Relaxed structures: Cu3AsSe4

In Cu3AsSe4, one Se atom in 16 was replaced by N, Te or I. All runs used one cell of 32 atoms, in which the atoms and the lattice relaxed.

N substituting for Se in Cu3AsSe4 (I-42m), 1 in 16, relaxed in r2SCAN:
32
Lattice="5.4801 -5.4801 0.026 -5.5015 -5.5015 0 5.4651 0.0364 -10.8819" pbc="T T T"
As 8.181 -8.181 -10.849
Se 4.114 -9.615 -9.518
Se 1.312 -6.813 -9.467
Se 6.757 -6.757 -9.442
Se 4.086 -4.086 -9.395
Cu 5.415 -8.193 -8.127
Cu 2.676 -5.467 -8.06
Cu 8.193 -5.415 -8.127
Cu 5.467 -2.676 -8.06
Se 1.293 -4.054 -6.754
Se 4.054 -1.293 -6.754
Se 4.008 -6.907 -6.721
Se 6.907 -4.008 -6.721
As 5.458 -5.458 -5.41
Cu 2.676 -2.676 -5.383
Cu 3.028 -8.529 -5.162
As -0.198 -5.303 -5.215
N -1.242 -4.259 -4.198
Se 1.372 -6.873 -4.056
Se 4.067 -4.067 -3.995
Se 1.317 -1.317 -3.953
Cu -2.482 -5.245 -3.06
Cu -0.257 -3.02 -3.06
Cu 0.021 -8.223 -2.674
Cu 2.722 -5.522 -2.674
Se -1.398 -6.779 -1.467
Se 1.277 -4.104 -1.467
Se 1.452 -9.663 -1.449
Se 4.162 -6.954 -1.449
Cu 0.027 -0.027 -0.098
Cu -0.047 -5.455 -0.002
As 2.721 -2.721 -0.045

N substituting for Se in Cu3AsSe4 (I-42m), 1 in 16, relaxed in PBEsol:
32
Lattice="5.4412 -5.4412 0.0284 -5.4695 -5.4695 0 5.4273 0.0422 -10.7925" pbc="T T T"
As 8.115 -8.115 -10.745
Se 4.102 -9.572 -9.437
Se 1.276 -6.745 -9.382
Se 6.676 -6.676 -9.334
Se 4.076 -4.076 -9.291
Cu 5.359 -8.133 -8.057
Cu 8.133 -5.359 -8.057
Cu 2.654 -5.435 -7.99
Cu 5.435 -2.654 -7.99
Se 3.926 -6.904 -6.666
Se 1.297 -4.006 -6.716
Se 6.904 -3.926 -6.666
Se 4.006 -1.297 -6.716
As 5.412 -5.412 -5.396
Cu 2.652 -2.652 -5.332
As -0.193 -5.277 -5.177
Cu 2.998 -8.467 -5.067
N -1.245 -4.225 -4.142
Se 1.389 -6.859 -4.004
Se 4.021 -4.021 -3.95
Se 1.311 -1.311 -3.91
Cu -2.481 -5.223 -3.049
Cu -0.246 -2.988 -3.049
Cu 0.014 -8.177 -2.647
Cu 2.708 -5.483 -2.647
Se 1.434 -9.62 -1.453
Se 4.15 -6.903 -1.453
Se -1.379 -6.712 -1.471
Se 1.243 -4.091 -1.471
Cu 0.031 -0.031 -0.116
Cu -0.055 -5.415 -0.003
As 2.703 -2.703 -0.047

Te substituting for Se in Cu3AsSe4 (I-42m), 1 in 16, relaxed in r2SCAN:
32
Lattice="5.5982 -5.5982 -0.0039 -5.5867 -5.5867 0 5.5963 -0.0096 -11.1131" pbc="T T T"
As 2.833 -8.42 -11.084
Cu 0.005 -5.591 -11.071
Se 1.398 -6.984 -9.685
Se 6.988 -6.988 -9.691
Se 4.237 -4.237 -9.712
Se 4.241 -9.828 -9.637
Cu 2.819 -5.599 -8.369
Cu 5.599 -2.819 -8.369
Cu 5.627 -8.4 -8.334
Cu 8.4 -5.627 -8.334
Se 4.198 -7.007 -7.029
Se 1.462 -4.183 -7.018
Se 7.007 -4.198 -7.029
Se 4.183 -1.462 -7.018
Cu 2.743 -8.329 -5.659
As 0.053 -5.639 -5.621
As 5.593 -5.593 -5.559
Cu 2.815 -2.815 -5.569
Se 1.431 -7.018 -4.144
Se 4.174 -4.174 -4.125
Te -1.448 -4.139 -4.074
Se 1.437 -1.437 -4.148
Cu -0.003 -8.374 -2.79
Cu 2.788 -5.584 -2.79
Cu -2.895 -5.657 -2.672
Cu 0.071 -2.692 -2.672
Se 1.331 -9.795 -1.41
Se -1.382 -6.981 -1.417
Se 4.208 -6.917 -1.41
Se 1.394 -4.205 -1.417
Cu 0.021 -5.608 -0.014
As -2.788 -2.798 0.001

Te substituting for Se in Cu3AsSe4 (I-42m), 1 in 16, relaxed in PBEsol:
32
Lattice="5.5622 -5.5622 -0.0027 -5.5536 -5.5536 0 5.5606 -0.007 -11.0204" pbc="T T T"
As 2.81 -8.364 -10.986
Cu 0.001 -5.555 -10.978
Se 1.363 -6.916 -9.586
Se 6.922 -6.922 -9.597
Se 4.231 -4.231 -9.619
Se 4.23 -9.784 -9.54
Cu 5.587 -8.342 -8.264
Cu 2.799 -5.559 -8.298
Cu 8.342 -5.587 -8.264
Cu 5.559 -2.799 -8.298
Se 4.149 -6.979 -6.981
Se 1.474 -4.126 -6.975
Se 6.979 -4.149 -6.981
Se 4.126 -1.474 -6.975
Cu 2.718 -8.272 -5.606
As 0.056 -5.609 -5.586
As 5.555 -5.555 -5.509
Cu 2.795 -2.795 -5.521
Se 1.435 -6.989 -4.084
Se 4.125 -4.125 -4.076
Se 1.45 -1.45 -4.1
Te -1.449 -4.105 -4.036
Cu -0.006 -8.325 -2.766
Cu 2.771 -5.548 -2.766
Cu -2.875 -5.627 -2.649
Cu 0.074 -2.679 -2.649
Se 1.301 -9.756 -1.414
Se -1.354 -6.922 -1.417
Se 4.202 -6.854 -1.414
Se 1.368 -4.2 -1.417
Cu 0.021 -5.575 -0.015
As -2.77 -2.784 -0.002

I substituting for Se in Cu3AsSe4 (I-42m), 1 in 16, relaxed in r2SCAN:
32
Lattice="5.5915 -5.5915 -0.1187 -5.5511 -5.5511 0 5.6883 -0.1372 -11.3345" pbc="T T T"
As 2.954 -8.505 -11.367
Cu 5.671 -11.223 -11.288
Se 7.1 -7.1 -10.031
Se 4.392 -4.392 -10.006
Se 1.531 -7.082 -9.918
Se 4.324 -9.875 -9.842
Cu 5.816 -8.516 -8.589
Cu 3.034 -5.773 -8.632
Cu 8.516 -5.816 -8.589
Cu 5.773 -3.034 -8.632
Se 1.676 -4.374 -7.258
Se 4.374 -1.676 -7.258
Se 4.36 -7.162 -7.234
Se 7.162 -4.36 -7.234
Cu 2.747 -8.298 -5.903
As 0.015 -5.566 -5.903
As 5.672 -5.672 -5.761
Cu 2.905 -2.905 -5.755
Se 1.393 -6.944 -4.43
Se 4.242 -4.242 -4.287
Se 1.513 -1.513 -4.274
I -1.628 -3.923 -3.81
Cu 0.017 -8.3 -2.994
Cu 2.749 -5.568 -2.994
Cu -3.08 -5.71 -2.565
Cu 0.159 -2.471 -2.565
Se 1.223 -9.725 -1.463
Se -1.371 -6.973 -1.527
Se 4.174 -6.775 -1.463
Se 1.422 -4.18 -1.527
Cu 0.043 -5.594 -0.148
As -2.77 -2.781 -0.005

I substituting for Se in Cu3AsSe4 (I-42m), 1 in 16, relaxed in PBEsol:
32
Lattice="5.5534 -5.5534 -0.1064 -5.5186 -5.5186 0 5.641 -0.1224 -11.2097" pbc="T T T"
As 2.916 -8.435 -11.234
Cu 5.61 -11.129 -11.147
Se 7.029 -7.029 -9.9
Se 4.364 -4.364 -9.879
Se 1.48 -6.998 -9.79
Se 4.295 -9.813 -9.701
Cu 5.771 -8.445 -8.479
Cu 8.445 -5.771 -8.479
Cu 2.996 -5.72 -8.531
Cu 5.72 -2.996 -8.531
Se 4.303 -7.119 -7.164
Se 1.663 -4.319 -7.173
Se 7.119 -4.303 -7.164
Se 4.319 -1.663 -7.173
Cu 2.725 -8.244 -5.824
As 0.001 -5.519 -5.807
As 5.62 -5.62 -5.693
Cu 2.869 -2.869 -5.69
Se 1.396 -6.914 -4.352
Se 4.185 -4.185 -4.225
Se 1.51 -1.51 -4.223
I -1.622 -3.896 -3.775
Cu 0.017 -8.254 -2.95
Cu 2.735 -5.535 -2.95
Cu -3.047 -5.68 -2.551
Cu 0.161 -2.472 -2.551
Se 1.194 -9.693 -1.461
Se -1.344 -6.915 -1.519
Se 4.174 -6.713 -1.461
Se 1.396 -4.174 -1.519
Cu 0.044 -5.562 -0.138
As -2.75 -2.769 -0.023
